SrEuCu2As2 (P-3m1)

This crystal was built from SrCaCu2As2 (P-3m1) by replacing Ca by Eu.

The geometry is from PBEsol (our DFT code, 420 eV cutoff) under symmetry constraints. Single-point runs followed with optB86b-vdW+U (VASP; U = 6 eV on Eu f). Values from the machine-learned potential PET-OMat-S follow a separate relaxation.

Computing times, on virtual CPUs of a shared AMD EPYC server
Method | k-points | One run
PBEsol (our DFT code) | 10×10×5 | 63 s on 1 CPU
optB86b-vdW+U (VASP) | 10×10×5 | not given
r2SCAN (our DFT code) | 10×10×5 | 73 s on 1 CPU
HSE06 (our DFT code) | 10×10×5 | 68 s on 16 CPUs
PET-OMat-S | n/a | 1 s on 1 CPU
One run is the wall time to compute the 6-atom cell from scratch, at fixed geometry with those k-points, plus any analysis of its bands, orbitals and charges, which differs between methods.

PBEsol: Without U the 4f levels lie too near the Fermi level. optB86b-vdW+U: An open 4f shell can settle in one of several states. The density of states is a broadened average over interpolated bands, and can be 20% or more from the value at the Fermi level itself. Bulk SrEuCu2As2 was computed with parallel spins. At its relaxed geometry under PBEsol, the lower of two antiparallel starts ends within 15 meV per magnetic atom, so the true order is left open.

Property | PBEsol | optB86b-vdW+U | PET-OMat-S
Formation energy (eV/atom) | −0.851 | n/a | −0.824
Spin moment per atom (μB) | 1.17 | 1.17 | n/a
Volume per atom (Å³) | 20.84 | n/a | 22.00
Bulk modulus (GPa) | 70 | n/a | 59
Density of states at E_F (states/eV per atom) | 0.95 | 0.11 | n/a
Shear modulus (GPa) | 47 | n/a | 42

It has no band gap in PBEsol, and the states at the Fermi level are mainly Eu f.

At 0 K, PBEsol finds no imaginary vibration at the zone centre.

data_SrEuCu2As2
_symmetry_space_group_name_H-M 'P-3m1'
_symmetry_Int_Tables_number 164
_cell_length_a 4.17
_cell_length_b 4.17
_cell_length_c 8.303
_cell_angle_alpha 90
_cell_angle_beta 90
_cell_angle_gamma 120
loop_
_atom_site_label
_atom_site_fract_x
_atom_site_fract_y
_atom_site_fract_z
Eu1 0 0 0.5
Cu1 0.3333 0.6667 0.2638
As1 0.6667 0.3333 0.259
Sr1 0 0 0